Magnetic moments of La7Ni4B9 (C2/m)

The starting structure is that of La7Os4C9 (C2/m), with Os replaced by Ni, and C replaced by B.

Method
VASP relaxed the atoms and the lattice in PBE, with PBE PAW potentials (B, Ni_pv, La), a 520 eV cutoff, Gaussian smearing of 0.1 eV and 5×5×3 k-points along the computed cell's own vectors. The spins are collinear and spin–orbit coupling is left out, so no moment has an orbital part. An atom's moment is the part within a sphere round it, so the atoms' moments needn't add up to the cell's.

Computing times, on virtual CPUs of a shared server
Method | k-points | Work | Runs | Total CPU time
PBE (VASP) | 5×5×3 | 1 cell of 20 atoms, relaxed | 8 | 15 h
A total includes any relaxation, mostly from another method's geometry, and further runs for band edges, spin states, other properties or references, whose cells and meshes can differ.

The PBE formation energy is against the pure elements, each relaxed by the same method, and has no fitted corrections. In a test on known compounds, such values lay typically 0.05 eV per atom from measured enthalpies, and over 0.18 in one case of ten. It doesn't show whether the crystal is stable against other compounds.

Structure
The crystal is monoclinic, C2/m (No. 12), with a = 12.315 Å, b = 5.502 Å, c = 12.013 Å, β = 112.4°. These and the sites are of the conventional cell, and the computed one has 20 atoms.

Element | Site | Position | Spin moment in PBE (μB)
B | 4i | 0.6030, 0, 0.2973 | 0.00
B | 4i | 0.0953, 0, 0.8307 | 0.00
B | 4i | 0.3891, 0, 0.3920 | 0.00
B | 4i | 0.7679, 0, 0.1283 | 0.00
B | 2b | 0, 1/2, 0 | 0.00
Ni | 4i | 0.6226, 0, 0.1484 | 0.00
Ni | 4i | 0.5554, 0, 0.4316 | 0.00
La | 4i | 0.3556, 0, 0.1382 | 0.00
La | 4i | 0.1360, 0, 0.3283 | 0.00
La | 4i | 0.1443, 0, 0.6309 | 0.00
La | 2a | 0, 0, 0 | 0.00

Results
Net spin moment of the 20-atom cell: PBE gives 0.02 μB
Formation energy: PBE gives −0.090 eV/atom
Volume: PBE gives 18.82 Å³ per atom

In PBE the state given has no atom with a moment of 0.1 μB or more, and no gap or one of under 0.1 eV. Its spins started with sizes of 1.5 μB on Ni. The crystal was first relaxed from a start with parallel spins, and two other patterns of signs were then tried at that geometry. Both ended with much the same moments as the first. An order that wasn't tried may lie lower. The relaxation kept the symmetry of the atoms and their starting spins. Any distortions of under 0.02 Å were then averaged out.